Relaxed structures: B4N3P

Sheets with different numbers of (0001) layers were taken from layered B4N3P, stacked as in the bulk. Indices refer to the conventional cell of the ordered crystal (R-3m). Each sheet stands free in vacuum, and its atoms and in-plane lattice relaxed.

B4N3P (R-3m), relaxed in PBE+D3(BJ) (GPAW):
{"group": "R-3m", "cell": {"a": 5.156, "c": 22.803}, "sites": [["B", "6c", 0, 0, 0.0982], ["B", "18h", 0.0233, 0.5117, 0.0906], ["N", "18h", 0.0008, 0.5004, 0.7669], ["P", "6c", 0, 0, 0.2853]]}

A sheet of B4N3P (R-3m), 1 layer, relaxed in r2SCAN+D3(BJ) (VASP):
8
Lattice="5.1343 0 0 -2.5672 4.4465 0 0 0 14.1865" pbc="T T F"
P 0 2.964 6.475
B 2.567 0.101 7.462
B 1.371 2.173 7.462
B 3.763 2.173 7.462
B 0 0 7.652
N 1.282 0.74 7.697
N 3.853 0.74 7.697
N 2.567 2.966 7.697

A sheet of B4N3P (R-3m), 1 layer, relaxed in PBE+D3(BJ) (GPAW):
8
Lattice="5.1454 0 0 -2.5727 4.456 0 0 0 14.1865" pbc="T T F"
P 0 2.971 6.464
B 2.573 0.099 7.465
B 1.372 2.178 7.465
B 3.773 2.178 7.465
B 0 0 7.652
N 1.284 0.741 7.698
N 3.861 0.741 7.698
N 2.573 2.973 7.698

A sheet of B4N3P (R-3m), 2 layers, relaxed in r2SCAN+D3(BJ) (VASP):
16
Lattice="5.1383 0 0 -2.5692 4.4499 0 0 0 18.436" pbc="T T F"
P 0 2.967 6.46
B 2.569 0.101 7.44
B 1.372 2.174 7.44
B 3.766 2.174 7.44
B 0 0 7.619
N 1.282 0.74 7.666
N 3.856 0.74 7.666
N 2.569 2.969 7.666
N -1.282 2.226 10.77
N 1.282 2.226 10.77
B 0 2.967 10.817
N 0 4.447 10.77
B 1.372 0.792 10.996
B 3.766 0.792 10.996
B 2.569 2.866 10.996
P 0 0 11.976

A sheet of B4N3P (R-3m), 2 layers, relaxed in PBE+D3(BJ) (GPAW):
16
Lattice="5.1471 0 0 -2.5736 4.4575 0 0 0 18.436" pbc="T T F"
P 0 2.972 6.444
B 2.574 0.1 7.438
B 1.373 2.179 7.438
B 3.774 2.179 7.438
B 0 0 7.615
N 1.284 0.741 7.663
N 3.863 0.741 7.663
N 2.574 2.975 7.663
N -1.284 2.23 10.773
N 1.284 2.23 10.773
B 0 2.972 10.821
N 0 4.454 10.773
B 1.373 0.793 10.998
B 3.774 0.793 10.998
B 2.574 2.872 10.998
P 0 0 11.992

A sheet of B4N3P (R-3m), 3 layers, relaxed in r2SCAN+D3(BJ) (VASP):
24
Lattice="5.1427 0 0 -2.5713 4.4537 0 0 0 21.8471" pbc="T T F"
P 0 2.969 6.428
B 2.571 0.102 7.404
B 1.374 2.176 7.404
B 3.769 2.176 7.404
B 0 0 7.582
N 1.283 0.741 7.628
N 3.859 0.741 7.628
N 2.571 2.972 7.628
N -1.283 2.228 10.716
N 1.283 2.228 10.716
N 0 4.451 10.716
B 0 2.969 10.763
B 1.376 0.795 10.94
B 3.767 0.795 10.94
B 2.571 2.865 10.94
P 0 0 11.903
P 2.571 1.485 14.248
B 1.195 0.69 15.216
B 3.948 0.69 15.216
B 2.571 3.074 15.216
N 0 1.487 15.447
B 0 2.969 15.403
N -1.284 3.71 15.447
N 1.284 3.71 15.447

A sheet of B4N3P (R-3m), 3 layers, relaxed in PBE+D3(BJ) (GPAW):
24
Lattice="5.1498 0 0 -2.5749 4.4599 0 0 0 21.8471" pbc="T T F"
P 0 2.973 6.405
B 2.575 0.1 7.397
B 1.374 2.18 7.397
B 3.776 2.18 7.397
B 0 0 7.573
N 1.285 0.742 7.621
N 3.865 0.742 7.621
N 2.575 2.976 7.621
N -1.284 2.232 10.732
N 1.284 2.232 10.732
N 0 4.456 10.732
B 0 2.973 10.78
B 1.376 0.795 10.957
B 3.774 0.795 10.957
B 2.575 2.871 10.957
P 0 0 11.938
P 2.575 1.487 14.222
B 1.199 0.692 15.208
B 3.951 0.692 15.208
B 2.575 3.076 15.208
N 0 1.489 15.44
B 0 2.973 15.395
N -1.285 3.715 15.44
N 1.285 3.715 15.44

A sheet of B4N3P (R-3m), 5 layers, relaxed in r2SCAN+D3(BJ) (VASP):
40
Lattice="5.1444 0 0 -2.5722 4.4552 0 0 0 29.5078" pbc="T T F"
P 0 2.97 6.382
B 2.572 0.102 7.357
B 1.374 2.177 7.357
B 3.77 2.177 7.357
B 0 0 7.534
N 1.284 0.741 7.58
N 3.86 0.741 7.58
N 2.572 2.973 7.58
N -1.284 2.229 10.664
N 1.284 2.229 10.664
B 0 2.97 10.71
N 0 4.452 10.664
B 1.377 0.795 10.886
B 3.768 0.795 10.886
B 2.572 2.865 10.886
P 0 0 11.848
P 2.572 1.485 14.175
B 1.195 0.69 15.136
B 3.949 0.69 15.136
B 2.572 3.075 15.136
B 0 2.97 15.312
N 0 1.488 15.359
N -1.284 3.711 15.359
N 1.284 3.711 15.359
N 1.289 0.744 18.427
N 3.856 0.744 18.427
N 2.572 2.967 18.427
B 2.572 1.485 18.474
B 0 1.38 18.65
B -1.377 3.765 18.65
B 1.377 3.765 18.65
P 0 2.97 19.613
P 0 0 21.98
B 0 1.59 22.948
B -1.195 3.66 22.948
B 1.195 3.66 22.948
B 2.572 1.485 23.135
N 2.572 0.002 23.179
N 1.288 2.227 23.179
N 3.857 2.227 23.179

A sheet of B4N3P (R-3m), 5 layers, relaxed in PBE+D3(BJ) (GPAW):
40
Lattice="5.152 0 0 -2.576 4.4618 0 0 0 29.5078" pbc="T T F"
P 0 2.975 6.42
B 2.576 0.1 7.41
B 1.375 2.181 7.41
B 3.777 2.181 7.41
B 0 0 7.585
N 1.285 0.742 7.633
N 3.867 0.742 7.633
N 2.576 2.978 7.633
N -1.285 2.233 10.727
N 1.285 2.233 10.727
N 0 4.458 10.727
B 0 2.975 10.773
B 1.377 0.795 10.949
B 3.775 0.795 10.949
B 2.576 2.871 10.949
P 0 0 11.926
P 2.576 1.487 14.156
B 1.199 0.692 15.133
B 3.953 0.692 15.133
B 2.576 3.078 15.133
B 0 2.975 15.308
N 0 1.491 15.355
N -1.285 3.716 15.355
N 1.285 3.716 15.355
N 1.291 0.745 18.424
N 3.861 0.745 18.424
N 2.576 2.971 18.424
B 2.576 1.487 18.471
B 0 1.384 18.646
B -1.377 3.77 18.646
B 1.377 3.77 18.646
P 0 2.975 19.623
P 0 0 21.859
B 0 1.59 22.842
B -1.199 3.667 22.842
B 1.199 3.667 22.842
B 2.576 1.487 23.028
N 2.576 0.003 23.073
N 1.29 2.23 23.073
N 3.862 2.23 23.073
